Relaxed structures: Cu3SbS4

In Cu3SbS4, one Sb atom in 4 was replaced by Cr or Pd. All runs used one cell of 32 atoms, in which the atoms and the lattice relaxed.

Cr substituting for Sb in Cu3SbS4 (Pmn21), 1 in 4, spin-polarized, relaxed in r2SCAN:
32
Lattice="0 -6.4832 -6.2314 0 6.4945 -6.2431 7.4699 0.0056 -6.2372" pbc="T T T"
S 5.692 -2.22 -13.307
S 3.729 1.201 -13.311
Sb 3.732 -1.068 -12.468
Cu 5.661 2.123 -12.481
Cu 5.609 -4.318 -12.387
S 5.515 2.247 -10.209
S 5.645 -4.335 -10.126
S 0 -0.997 -10.128
S 1.825 2.153 -10.132
S 3.746 -1.08 -10.039
S 3.724 5.409 -10.044
Cu 1.832 -2.109 -9.35
Cr 0 1.101 -9.379
Cu 1.86 4.288 -9.353
Cu 5.638 4.379 -9.356
Cu 3.772 -5.376 -9.342
Cu 5.61 -2.201 -9.348
Cu 3.698 1.113 -9.348
S 1.778 -2.226 -7.07
S 5.699 -2.23 -7.067
S 0 1.086 -7.139
S 3.741 1.195 -7.074
S 1.771 4.259 -7.073
S 0 -5.407 -6.925
Cu 1.861 -4.323 -6.15
Sb 3.738 -1.074 -6.231
Cu 0 -1.012 -6.25
Cu 1.809 2.118 -6.243
Cu 0 5.392 -6.152
S 0 -1.17 -3.98
S 1.955 2.241 -3.971
Sb 0 1.087 -3.113

Cr substituting for Sb in Cu3SbS4 (Pmn21), 1 in 4, spin-polarized, relaxed in PBEsol:
32
Lattice="0 -6.4163 -6.1755 0 6.4237 -6.1832 7.4066 0.0037 -6.1794" pbc="T T T"
S 5.682 -2.21 -13.193
S 3.7 1.219 -13.199
Sb 3.701 -1.064 -12.361
Cu 5.615 2.084 -12.365
Cu 5.553 -4.272 -12.269
S 5.456 2.235 -10.131
S 5.612 -4.31 -10.018
S 0 -0.955 -10.019
S 1.795 2.11 -10.022
S 3.714 -1.076 -9.916
S 3.692 5.344 -9.92
Cu 3.722 -5.325 -9.266
Cu 5.565 -2.177 -9.256
Cu 1.815 -2.094 -9.265
Cr 0 1.093 -9.301
Cu 3.684 1.095 -9.27
Cu 1.842 4.243 -9.26
Cu 5.591 4.326 -9.269
S 0 1.077 -7.123
S 1.725 -2.214 -7.014
S 5.686 -2.228 -7.005
S 3.707 1.216 -7.02
S 1.721 4.192 -7.009
S 0 -5.35 -6.811
Sb 3.705 -1.067 -6.182
Cu 0 -0.985 -6.195
Cu 1.792 2.08 -6.185
Cu 1.854 -4.275 -6.089
Cu 0 5.335 -6.088
S 0 -1.185 -3.961
S 1.95 2.232 -3.952
Sb 0 1.066 -3.065

Pd substituting for Sb in Cu3SbS4 (Pmn21), 1 in 4, relaxed in r2SCAN:
32
Lattice="0 -6.4918 -6.2346 0 6.4855 -6.2282 7.5123 -0.0031 -6.2314" pbc="T T T"
S 5.736 -2.221 -13.31
S 3.75 1.189 -13.302
Sb 3.757 -1.089 -12.466
Cu 5.646 -4.328 -12.388
Cu 5.684 2.104 -12.44
S 5.623 -4.326 -10.156
S 0 -1.09 -10.162
S 1.889 2.163 -10.153
S 5.508 2.232 -10.181
S 3.759 -1.087 -10.018
S 3.753 5.401 -10.015
Cu 3.814 -5.368 -9.36
Cu 5.612 -2.238 -9.363
Cu 1.817 -2.129 -9.378
Cu 3.698 1.121 -9.356
Cu 1.9 4.25 -9.359
Cu 5.695 4.359 -9.375
Pd 0 1.078 -9.325
S 1.776 -2.218 -7.079
S 5.725 -2.243 -7.072
S 3.762 1.192 -7.071
S 1.787 4.246 -7.069
S 0 1.098 -6.983
S 0 -5.417 -6.92
Cu 1.867 -4.325 -6.157
Sb 3.756 -1.086 -6.234
Cu 0 -1.009 -6.215
Cu 1.829 2.107 -6.209
Cu 0 5.378 -6.159
S 0 -1.2 -3.943
S 2.005 2.235 -3.95
Sb 0 1.083 -3.12

Pd substituting for Sb in Cu3SbS4 (Pmn21), 1 in 4, relaxed in PBEsol:
32
Lattice="0 -6.4316 -6.179 0 6.4272 -6.1744 7.455 -0.0022 -6.1767" pbc="T T T"
S 5.726 -2.216 -13.207
S 3.718 1.218 -13.192
Sb 3.729 -1.08 -12.354
Cu 5.603 -4.285 -12.285
Cu 5.634 2.083 -12.343
S 5.579 -4.279 -10.063
S 0 -1.091 -10.065
S 1.876 2.151 -10.061
S 5.435 2.226 -10.115
S 3.728 -1.069 -9.884
S 3.727 5.361 -9.882
Cu 3.779 -5.318 -9.27
Cu 5.575 -2.198 -9.275
Cu 1.815 -2.117 -9.292
Pd 0 1.068 -9.255
Cu 3.676 1.111 -9.268
Cu 1.88 4.231 -9.273
Cu 5.64 4.313 -9.29
S 1.729 -2.214 -7.03
S 5.714 -2.238 -7.019
S 3.737 1.22 -7.016
S 1.741 4.192 -7.017
S 0 1.08 -6.933
S 0 -5.377 -6.82
Sb 3.726 -1.077 -6.177
Cu 0 -1.009 -6.162
Cu 1.821 2.085 -6.167
Cu 1.852 -4.283 -6.109
Cu 0 5.324 -6.104
S 0 -1.217 -3.922
S 2.02 2.228 -3.938
Sb 0 1.08 -3.092
